Relaxed structures: WMoS4

One point defect at a time was put into strained WMoS4: S vacancy (next to 3 Mo); Mo vacancy; W vacancy. The perfect cell has 24 atoms. Its lattice was held, and the atoms relaxed.

WMoS4 (P-6m2), under +2% of biaxial strain in the (0001) plane, relaxed in PBE+D3(BJ) (VASP):
{"group": "P-6m2", "cell": {"a": 3.213, "c": 12.023}, "sites": [["Mo", "1d", "1/3", "2/3", 0.5], ["S", "2h", "1/3", "2/3", 0.1292], ["S", "2i", "2/3", "1/3", 0.3716], ["W", "1e", "2/3", "1/3", 0]]}

A neutral S vacancy (next to 3 Mo) in WMoS4 (P-6m2), under +2% of biaxial strain in the (0001) plane, 24-atom cell, relaxed in PBE+D3(BJ) (VASP):
{"group": "P3m1", "cell": {"a": 6.427, "c": 12.023}, "sites": [["Mo", "1c", "2/3", "1/3", 0.5002], ["Mo", "3d", 0.1681, 0.3362, 0.4992], ["S", "1b", "1/3", "2/3", 0.6247], ["S", "1c", "2/3", "1/3", 0.1299], ["S", "1c", "2/3", "1/3", 0.8714], ["S", "3d", 0.1667, 0.3334, 0.8714], ["S", "3d", 0.1668, 0.3337, 0.13], ["S", "3d", 0.3269, 0.1635, 0.6275], ["S", "3d", 0.3361, 0.1681, 0.3718], ["W", "1b", "1/3", "2/3", 0.0006], ["W", "3d", 0.3333, 0.1666, 0.0007]]}

A neutral Mo vacancy in WMoS4 (P-6m2), under +2% of biaxial strain in the (0001) plane, 24-atom cell, spin-polarized, relaxed in PBE+D3(BJ) (VASP):
{"group": "P-6m2", "cell": {"a": 6.427, "c": 12.023}, "sites": [["Mo", "3k", 0.1626, 0.3252, 0.5], ["S", "2h", "1/3", "2/3", 0.3734], ["S", "2i", "2/3", "1/3", 0.1292], ["S", "6n", 0.1667, 0.3333, 0.1293], ["S", "6n", 0.3273, 0.1636, 0.3729], ["W", "1c", "1/3", "2/3", 0], ["W", "3j", 0.3333, 0.1666, 0]]}

A neutral W vacancy in WMoS4 (P-6m2), under +2% of biaxial strain in the (0001) plane, 24-atom cell, relaxed in PBE+D3(BJ) (VASP):
{"group": "P-6m2", "cell": {"a": 6.427, "c": 12.023}, "sites": [["Mo", "1d", "1/3", "2/3", 0.5], ["Mo", "3k", 0.3335, 0.1667, 0.5], ["S", "2g", 0, 0, 0.3717], ["S", "2h", "1/3", "2/3", 0.1248], ["S", "6n", 0, 0.5, 0.3715], ["S", "6n", 0.3392, 0.1696, 0.1293], ["W", "3j", 0.5081, 0.0162, 0]]}
